Relaxed structures: MnFeCo2

Films of MnFeCo2 with (110) faces were cut to different thicknesses. Each has the bulk's composition, and bare surfaces. The in-plane lattice was held at the bulk's, and all atoms relaxed.

MnFeCo2 (P4mm), spin-polarized, relaxed in PBEsol (VASP) (doubtful):
{"group": "P4mm", "cell": {"a": 2.427, "c": 6.959}, "sites": [["Co", "1a", 0, 0, 0.4991], ["Co", "1b", 0.5, 0.5, 0.7482], ["Fe", "1a", 0, 0, 0.0015], ["Mn", "1b", 0.5, 0.5, 0.2512]]}

The (110) surface of MnFeCo2 (P4mm), 3.4 Å film, spin-polarized, relaxed in PBEsol (VASP):
8
Lattice="6.9584 0 0 0 3.4321 0 0 0 14.7162" pbc="T T F"
Mn 5.181 0 6.347
Co 1.73 0 6.532
Fe 0.088 1.716 6.459
Co 3.439 1.716 6.549
Co 3.439 0 8.167
Co 1.73 1.716 8.184
Fe 0.088 0 8.257
Mn 5.181 1.716 8.369

The (110) surface of MnFeCo2 (P4mm), 5.1 Å film, spin-polarized, relaxed in PBEsol (VASP):
12
Lattice="6.9584 0 0 0 3.4321 0 0 0 16.4323" pbc="T T F"
Mn 5.147 0 6.205
Fe 0.141 1.716 6.385
Co 1.762 0 6.513
Co 3.392 1.716 6.451
Co 3.475 0 8.216
Fe 6.942 0 8.216
Co 1.766 1.716 8.216
Mn 5.204 1.716 8.216
Co 1.762 0 9.919
Fe 0.141 1.716 10.047
Co 3.392 1.716 9.982
Mn 5.147 0 10.227

The (110) surface of MnFeCo2 (P4mm), 6.9 Å film, spin-polarized, relaxed in PBEsol (VASP) (doubtful):
16
Lattice="6.9584 0 0 0 3.4321 0 0 0 18.1485" pbc="T T F"
Mn 5.131 0 6.334
Fe 0.176 1.716 6.452
Co 3.363 1.716 6.477
Co 1.763 0 6.563
Mn 5.227 1.716 8.064
Co 3.482 0 8.208
Fe 6.931 0 8.215
Co 1.762 1.716 8.244
Co 1.762 0 9.904
Co 3.482 1.716 9.941
Fe 6.931 1.716 9.933
Mn 5.227 0 10.085
Co 1.763 1.716 11.585
Fe 0.176 0 11.697
Co 3.363 0 11.671
Mn 5.131 1.716 11.814
